Tetragonal Na2SeO from first principles

This crystal was derived from Na2SeS (C2/m; itself made from NaS by substitution) by replacing S by O.

Method
The geometry is from PBE (VASP, 520 eV cutoff) under symmetry constraints. Values from the machine-learned potential SevenNet-l3i5 follow a separate relaxation.

Computing times, on virtual CPUs of a shared server
Method | k-points | One run
PBE (VASP) | 13×13×13 | 98 s on 1 CPU
r2SCAN (VASP) | 13×13×13 | 6.6 min on 1 CPU
SevenNet-l3i5 | n/a | under 1 s on 1 CPU
One run is the wall time to compute the 4-atom cell from scratch, at fixed geometry with those k-points, plus any analysis of its bands, orbitals and charges, which differs between methods.

The density of states is a broadened average over interpolated bands, and can be 20% or more from the value at the Fermi level itself. The Fermi velocity is from interpolated bands, which at times puts it 10 to 20% too low.

Properties
Property | PBE | SevenNet-l3i5
Formation energy (eV/atom) | −0.804 | −0.830
Volume per atom (Å³) | 16.46 | 16.80
Bulk modulus (GPa) | n/a | 43
Density of states at E_F (states/eV per atom) | 0.71 | n/a
Mean Fermi velocity (10⁵ m/s) | 4.1 | n/a

It has no band gap in PBE, and the states at the Fermi level are mainly O p and Se p.

Stability
At 0 K, SevenNet-l3i5 finds it unstable, with imaginary vibration in a supercell of 64 atoms (down to 91i cm⁻¹).

Structure
The crystal is tetragonal (P4/mmm). Its primitive cell in JSON:
{"lattice_angstrom": [[2.0258, -2.0613, -0.381], [2.0258, 2.0613, -0.381], [-2.6193, 0.0, 8.378]], "species": ["Na", "Na", "O", "Se"], "fractional": [[0.8343, 0.8343, 0.8343], [0.1657, 0.1657, 0.1657], [0.5, 0.5, 0.0], [0.0, 0.0, 0.5]]}